Monoclinic Ga2Te4S from first principles

This crystal was built from Ga2Te5 (C2/m) by replacing 20% of the Te by S in an ordered pattern.

Method
The geometry is from r2SCAN+D3(BJ) (VASP, 450 eV cutoff) under symmetry constraints. Single-point runs followed with the hybrid HSE06+D3(BJ) (VASP).

Computing times, on virtual CPUs of a shared AMD EPYC server
Method | k-points | One run
r2SCAN+D3(BJ) (VASP) | 6×6×6 | 4.8 min on 1 CPU
r2SCAN+rVV10 (VASP) | 6×6×6 | 8.1 min on 1 CPU
HSE06+D3(BJ) (VASP) | 4×4×4 | 7.8 min on 16 CPUs
One run is the wall time to compute the 7-atom cell from scratch, at fixed geometry with those k-points, plus any analysis of its bands, orbitals and charges, which differs between methods. Semilocal runs correct the energies, forces and stresses of HSE06+D3(BJ) (VASP) for a coarse k-mesh, and a single run's time leaves them out.

A machine-learned potential finds that this structure, once disturbed, distorts and gains at least 23 meV per atom. Spin-orbit coupling is left out of the properties listed below, though the crystal holds Te. The formation energy's elemental references include the S8 molecule. The HSE06+D3(BJ) k-mesh is coarse, which can put its gap about 0.05 eV off.

Structure
The crystal is monoclinic (C2/m). Its primitive cell in JSON:
{"lattice_angstrom": [[0.0, -4.0169, 0.0], [-6.6309, 2.0084, -0.184], [-0.8487, 2.0084, -7.8199]], "species": ["Ga", "Ga", "S", "Te", "Te", "Te", "Te"], "fractional": [[0.621, 0.8477, 0.3942], [0.379, 0.1523, 0.6058], [0.0, 0.0, 0.0], [0.8223, 0.2545, 0.3902], [0.1777, 0.7455, 0.6098], [0.588, 0.2764, 0.8996], [0.412, 0.7236, 0.1004]]}

Properties
Property | Method and value
Band gap (eV) | r2SCAN+D3(BJ) gives 0.48, HSE06+D3(BJ) gives 0.77
Formation energy (eV/atom) | r2SCAN+D3(BJ) gives −0.203
Volume per atom (Å³) | r2SCAN+D3(BJ) gives 29.67
Bulk modulus (GPa) | r2SCAN+D3(BJ) gives 22

In r2SCAN+D3(BJ) the gap is indirect; the valence edge is mainly Te p; the conduction edge is mainly Ga s and Te p. Local-orbital LDA in the program SIESTA disagrees on the band gap, giving 0.09 eV. Rev-vdW-DF2 in the program VASP disagrees on the band gap, giving 0.19 eV.

Stability
At 0 K, rev-vdW-DF2 in the program VASP finds it unstable, with imaginary vibration at the zone centre (down to 132i cm⁻¹).